Orthorhombic CuSbS from first principles

CuSbS was derived from CoSbS (Pmn21) by replacing Co by Cu.

We optimised the atoms and lattice with plane-wave r2SCAN in our DFT code, keeping the symmetry. For comparison we relaxed it with PBEsol (our DFT code).

Computing times, on virtual CPUs of a shared AMD EPYC server
Method | k-points | One run
r2SCAN (our DFT code) | 10×7×6 | 91 s on 1 CPU
PBEsol (our DFT code) | 10×7×6 | 53 s on 1 CPU
r2SCAN (our DFT code, second run) | 10×7×6 | 40 s on 1 CPU
HSE06 (our DFT code) | 8×6×5 | 77 s on 4 CPUs
One run is the wall time to compute the 6-atom cell from scratch, at fixed geometry with those k-points, plus any analysis of its bands, orbitals and charges, which differs between methods.

The formation energy's elemental references include the S8 molecule. The plasma energy is the unscreened one, from the bands' slopes on the Fermi surface, which was sampled on a fine grid of its own, and not on the k-mesh. It is not the plasmon's energy, which is shifted by transitions between bands. Among metals that have been measured, Drude fits to optical data mostly come within 10% of such values for simple and noble metals. They are up to about 40% lower for transition metals and their compounds, and lower still for strongly correlated ones. The mean over directions is a root mean square. The product ρλ of resistivity and mean free path follows from the Fermi surface alone, which was sampled on a fine grid of its own, and not on the k-mesh. It assumes one mean free path λ for all electrons, and gives neither ρ nor λ by itself. The smaller it is, the less resistivity a thin film's or wire's surfaces add. As a guide to real films it is rough: among metals that have been measured, fits to resistivity against thickness match it for some, and are larger for most, at times tenfold. The mean over directions is a harmonic one.

Formation energy (eV/atom): r2SCAN gives −0.148, PBEsol gives −0.152
Volume per atom (Å³): r2SCAN gives 19.65, PBEsol gives 18.95
Drude plasma energy (mean over directions), in eV: r2SCAN gives 4.14, PBEsol gives 4.22
Resistivity times mean free path, ρλ (mean over directions), in 10⁻¹⁶ Ω m²: r2SCAN gives 19.0, PBEsol gives 18.2

It has no band gap in r2SCAN. It has none in HSE06 either. GAM in the program VASP disagrees on the formation energy, giving 0.088 eV/atom.

At 0 K, PBEsol finds an imaginary vibration in a supercell of 144 atoms, which may only come from too few k-points.

The crystal is orthorhombic (Pmn21). Its primitive cell in fractional coordinates:
a, b, c = 3.659, 5.198, 6.199 Å; α, β, γ = 90°, 90°, 90°
S 0 0.0668 0.6236
S 0.5 0.9332 0.1236
Cu 0 0.1972 0.0021
Cu 0.5 0.8028 0.5021
Sb 0 0.446 0.3819
Sb 0.5 0.554 0.8819